Relaxed structures: LaYMgAl

Superlattices of LaYMgAl and LaYMgGa were built with (110) interfaces. Each has n planes of Al and then n of Ga, and n was varied. Indices refer to the conventional cell of the ordered crystal (P4mm). Each stands free: its atoms and lattice relaxed, so the two kinds of layer share one in-plane lattice. The two pure crystals are given unstrained, in the same structure.

La2Y2Mg2AlGa (P4mm), 1 + 1 superlattice, relaxed in PBEsol (VASP):
{"group": "P4mm", "cell": {"a": 5.2, "c": 7.729}, "sites": [["Al", "1a", 0, 0, 0.7402], ["Ga", "1b", 0.5, 0.5, 0.7373], ["La", "2c", 0, 0.5, 0.99], ["Mg", "1a", 0, 0, 0.2796], ["Mg", "1b", 0.5, 0.5, 0.2787], ["Y", "2c", 0, 0.5, 0.5281]]}

La2Y2Mg2AlGa (Pma2), 2 + 2 superlattice, relaxed in PBEsol (VASP):
{"group": "Pma2", "cell": {"a": 5.166, "b": 10.338, "c": 7.817}, "sites": [["Al", "2c", 0.25, 0.3794, 0.258], ["Ga", "2c", 0.25, 0.8714, 0.2627], ["La", "2c", 0.25, 0.1223, 0.0143], ["La", "2c", 0.25, 0.6283, 0.0078], ["Mg", "2c", 0.25, 0.3737, 0.7225], ["Mg", "2c", 0.25, 0.8771, 0.7212], ["Y", "2c", 0.25, 0.1242, 0.4664], ["Y", "2c", 0.25, 0.6264, 0.4753]]}

LaYMgGa (P4mm), relaxed in PBEsol (VASP):
{"group": "P4mm", "cell": {"a": 3.659, "c": 7.734}, "sites": [["Ga", "1b", 0.5, 0.5, 0.2615], ["La", "1a", 0, 0, 0.0129], ["Mg", "1b", 0.5, 0.5, 0.7214], ["Y", "1a", 0, 0, 0.4682]]}
